Relaxed structures: CdSiP2

A uniaxial stress strained CdSiP2 along [100]. Positive strain is tensile. The atoms and the rest of the lattice relaxed, so that the only stress is the imposed one.

CdSiP2 (I-42d), relaxed in N12 (VASP):
{"group": "I-42d", "cell": {"a": 5.619, "c": 10.389}, "sites": [["Cd", "4a", 0, 0, 0], ["P", "8d", 0.2035, 0.75, 0.625], ["Si", "4b", 0, 0, 0.5]]}

CdSiP2 (I-42d), relaxed in BLYP (SIESTA):
{"group": "I-42d", "cell": {"a": 5.84, "c": 10.85}, "sites": [["Cd", "4a", 0, 0, 0], ["P", "8d", 0.2057, 0.75, 0.625], ["Si", "4b", 0, 0, 0.5]]}

CdSiP2 (I-42d), +0.5% uniaxial strain along [100], relaxed in HSE06 (our DFT code):
{"group": "I2_12_12_1", "cell": {"a": 5.688, "b": 5.722, "c": 10.461}, "sites": [["Cd", "4c", 0, 0.25, 0.6247], ["P", "4a", 0.2035, 0.5, 0.25], ["P", "4b", 0.25, 0.047, 0], ["Si", "4c", 0, 0.25, 0.1251]]}

CdSiP2 (I-42d), +0.5% uniaxial strain along [100], relaxed in PBEsol (our DFT code):
{"group": "I2_12_12_1", "cell": {"a": 5.637, "b": 5.672, "c": 10.475}, "sites": [["Cd", "4c", 0, 0.25, 0.6247], ["P", "4a", 0.2075, 0.5, 0.25], ["P", "4b", 0.25, 0.043, 0], ["Si", "4c", 0, 0.25, 0.1252]]}

CdSiP2 (I-42d), +0.5% uniaxial strain along [100], relaxed in r2SCAN (our DFT code):
{"group": "I2_12_12_1", "cell": {"a": 5.689, "b": 5.723, "c": 10.456}, "sites": [["Cd", "4c", 0, 0.25, 0.6247], ["P", "4a", 0.2039, 0.5, 0.25], ["P", "4b", 0.25, 0.0465, 0], ["Si", "4c", 0, 0.25, 0.1251]]}

CdSiP2 (I-42d), +0.5% uniaxial strain along [100], relaxed in LDA (GPAW):
{"group": "I2_12_12_1", "cell": {"a": 5.576, "b": 5.61, "c": 10.45}, "sites": [["Cd", "4c", 0, 0.25, 0.6247], ["P", "4a", 0.21, 0.5, 0.25], ["P", "4b", 0.25, 0.0405, 0], ["Si", "4c", 0, 0.25, 0.1251]]}

CdSiP2 (I-42d), +0.5% uniaxial strain along [100], relaxed in N12 (VASP):
{"group": "I2_12_12_1", "cell": {"a": 5.613, "b": 5.647, "c": 10.365}, "sites": [["Cd", "4c", 0, 0.25, 0.6247], ["P", "4a", 0.2036, 0.5, 0.25], ["P", "4b", 0.25, 0.0468, 0], ["Si", "4c", 0, 0.25, 0.1251]]}

CdSiP2 (I-42d), +0.5% uniaxial strain along [100], relaxed in r2SCAN+D3(BJ) (our DFT code):
{"group": "I2_12_12_1", "cell": {"a": 5.662, "b": 5.696, "c": 10.398}, "sites": [["Cd", "4c", 0, 0.25, 0.6247], ["P", "4a", 0.2044, 0.5, 0.25], ["P", "4b", 0.25, 0.0461, 0], ["Si", "4c", 0, 0.25, 0.1252]]}

CdSiP2 (I-42d), +1% uniaxial strain along [100], relaxed in HSE06 (our DFT code):
{"group": "I2_12_12_1", "cell": {"a": 5.682, "b": 5.75, "c": 10.436}, "sites": [["Cd", "4c", 0, 0.25, 0.6245], ["P", "4a", 0.2036, 0.5, 0.25], ["P", "4b", 0.25, 0.0473, 0], ["Si", "4c", 0, 0.25, 0.1253]]}

CdSiP2 (I-42d), +1% uniaxial strain along [100], relaxed in PBEsol (our DFT code):
{"group": "I2_12_12_1", "cell": {"a": 5.631, "b": 5.701, "c": 10.451}, "sites": [["Cd", "4c", 0, 0.25, 0.6244], ["P", "4a", 0.2076, 0.5, 0.25], ["P", "4b", 0.25, 0.0434, 0], ["Si", "4c", 0, 0.25, 0.1253]]}

CdSiP2 (I-42d), +1% uniaxial strain along [100], relaxed in r2SCAN (our DFT code):
{"group": "I2_12_12_1", "cell": {"a": 5.683, "b": 5.751, "c": 10.431}, "sites": [["Cd", "4c", 0, 0.25, 0.6245], ["P", "4a", 0.204, 0.5, 0.25], ["P", "4b", 0.25, 0.0469, 0], ["Si", "4c", 0, 0.25, 0.1253]]}

CdSiP2 (I-42d), +1% uniaxial strain along [100], relaxed in LDA (GPAW):
{"group": "I2_12_12_1", "cell": {"a": 5.569, "b": 5.638, "c": 10.427}, "sites": [["Cd", "4c", 0, 0.25, 0.6245], ["P", "4a", 0.2102, 0.5, 0.25], ["P", "4b", 0.25, 0.0408, 0], ["Si", "4c", 0, 0.25, 0.1253]]}

CdSiP2 (I-42d), +1% uniaxial strain along [100], relaxed in N12 (VASP):
{"group": "I2_12_12_1", "cell": {"a": 5.607, "b": 5.675, "c": 10.34}, "sites": [["Cd", "4c", 0, 0.25, 0.6245], ["P", "4a", 0.2037, 0.5, 0.25], ["P", "4b", 0.25, 0.0472, 0], ["Si", "4c", 0, 0.25, 0.1253]]}

CdSiP2 (I-42d), +1% uniaxial strain along [100], relaxed in r2SCAN+D3(BJ) (our DFT code):
{"group": "I2_12_12_1", "cell": {"a": 5.657, "b": 5.725, "c": 10.372}, "sites": [["Cd", "4c", 0, 0.25, 0.6244], ["P", "4a", 0.2045, 0.5, 0.25], ["P", "4b", 0.25, 0.0465, 0], ["Si", "4c", 0, 0.25, 0.1253]]}

CdSiP2 (I-42d), +1.5% uniaxial strain along [100], relaxed in HSE06 (our DFT code):
{"group": "I2_12_12_1", "cell": {"a": 5.676, "b": 5.779, "c": 10.411}, "sites": [["Cd", "4c", 0, 0.25, 0.6242], ["P", "4a", 0.2037, 0.5, 0.25], ["P", "4b", 0.25, 0.0477, 0], ["Si", "4c", 0, 0.25, 0.1254]]}

CdSiP2 (I-42d), +1.5% uniaxial strain along [100], relaxed in PBEsol (our DFT code):
{"group": "I2_12_12_1", "cell": {"a": 5.625, "b": 5.729, "c": 10.426}, "sites": [["Cd", "4c", 0, 0.25, 0.6242], ["P", "4a", 0.2078, 0.5, 0.25], ["P", "4b", 0.25, 0.0438, 0], ["Si", "4c", 0, 0.25, 0.1255]]}

CdSiP2 (I-42d), +1.5% uniaxial strain along [100], relaxed in r2SCAN (our DFT code):
{"group": "I2_12_12_1", "cell": {"a": 5.678, "b": 5.78, "c": 10.405}, "sites": [["Cd", "4c", 0, 0.25, 0.6242], ["P", "4a", 0.2041, 0.5, 0.25], ["P", "4b", 0.25, 0.0473, 0], ["Si", "4c", 0, 0.25, 0.1254]]}

CdSiP2 (I-42d), +1.5% uniaxial strain along [100], relaxed in LDA (GPAW):
{"group": "I2_12_12_1", "cell": {"a": 5.562, "b": 5.666, "c": 10.404}, "sites": [["Cd", "4c", 0, 0.25, 0.6242], ["P", "4a", 0.2103, 0.5, 0.25], ["P", "4b", 0.25, 0.0412, 0], ["Si", "4c", 0, 0.25, 0.1255]]}

CdSiP2 (I-42d), +1.5% uniaxial strain along [100], relaxed in N12 (VASP):
{"group": "I2_12_12_1", "cell": {"a": 5.601, "b": 5.703, "c": 10.316}, "sites": [["Cd", "4c", 0, 0.25, 0.6242], ["P", "4a", 0.2038, 0.5, 0.25], ["P", "4b", 0.25, 0.0475, 0], ["Si", "4c", 0, 0.25, 0.1254]]}

CdSiP2 (I-42d), +1.5% uniaxial strain along [100], relaxed in r2SCAN+D3(BJ) (our DFT code):
{"group": "I2_12_12_1", "cell": {"a": 5.651, "b": 5.753, "c": 10.345}, "sites": [["Cd", "4c", 0, 0.25, 0.6242], ["P", "4a", 0.2046, 0.5, 0.25], ["P", "4b", 0.25, 0.0469, 0], ["Si", "4c", 0, 0.25, 0.1254]]}

CdSiP2 (I-42d), +1.5% uniaxial strain along [100], relaxed in BLYP (SIESTA):
{"group": "I2_12_12_1", "cell": {"a": 5.824, "b": 5.928, "c": 10.784}, "sites": [["Cd", "4c", 0, 0.25, 0.6243], ["P", "4a", 0.206, 0.5, 0.25], ["P", "4b", 0.25, 0.0454, 0], ["Si", "4c", 0, 0.25, 0.1253]]}

CdSiP2 (I-42d), +1.5% uniaxial strain along [100], other dimensions held, relaxed in HSE06 (our DFT code):
{"group": "I2_12_12_1", "cell": {"a": 5.694, "b": 5.779, "c": 10.486}, "sites": [["Cd", "4c", 0, 0.25, 0.6244], ["P", "4a", 0.2034, 0.5, 0.25], ["P", "4b", 0.25, 0.0477, 0], ["Si", "4c", 0, 0.25, 0.1253]]}

CdSiP2 (I-42d), +1.5% uniaxial strain along [100], other dimensions held, relaxed in PBEsol (our DFT code):
{"group": "I2_12_12_1", "cell": {"a": 5.644, "b": 5.729, "c": 10.5}, "sites": [["Cd", "4c", 0, 0.25, 0.6244], ["P", "4a", 0.2074, 0.5, 0.25], ["P", "4b", 0.25, 0.0438, 0], ["Si", "4c", 0, 0.25, 0.1253]]}

CdSiP2 (I-42d), +1.5% uniaxial strain along [100], other dimensions held, relaxed in r2SCAN (our DFT code):
{"group": "I2_12_12_1", "cell": {"a": 5.694, "b": 5.78, "c": 10.481}, "sites": [["Cd", "4c", 0, 0.25, 0.6244], ["P", "4a", 0.2038, 0.5, 0.25], ["P", "4b", 0.25, 0.0473, 0], ["Si", "4c", 0, 0.25, 0.1253]]}

CdSiP2 (I-42d), +1.5% uniaxial strain along [100], other dimensions held, relaxed in LDA (GPAW):
{"group": "I2_12_12_1", "cell": {"a": 5.582, "b": 5.666, "c": 10.473}, "sites": [["Cd", "4c", 0, 0.25, 0.6244], ["P", "4a", 0.2101, 0.5, 0.25], ["P", "4b", 0.25, 0.0412, 0], ["Si", "4c", 0, 0.25, 0.1253]]}

CdSiP2 (I-42d), +1.5% uniaxial strain along [100], other dimensions held, relaxed in N12 (VASP):
{"group": "I2_12_12_1", "cell": {"a": 5.619, "b": 5.703, "c": 10.389}, "sites": [["Cd", "4c", 0, 0.25, 0.6244], ["P", "4a", 0.2035, 0.5, 0.25], ["P", "4b", 0.25, 0.0475, 0], ["Si", "4c", 0, 0.25, 0.1253]]}

CdSiP2 (I-42d), +1.5% uniaxial strain along [100], other dimensions held, relaxed in r2SCAN+D3(BJ) (our DFT code):
{"group": "I2_12_12_1", "cell": {"a": 5.668, "b": 5.753, "c": 10.423}, "sites": [["Cd", "4c", 0, 0.25, 0.6243], ["P", "4a", 0.2043, 0.5, 0.25], ["P", "4b", 0.25, 0.0469, 0], ["Si", "4c", 0, 0.25, 0.1254]]}
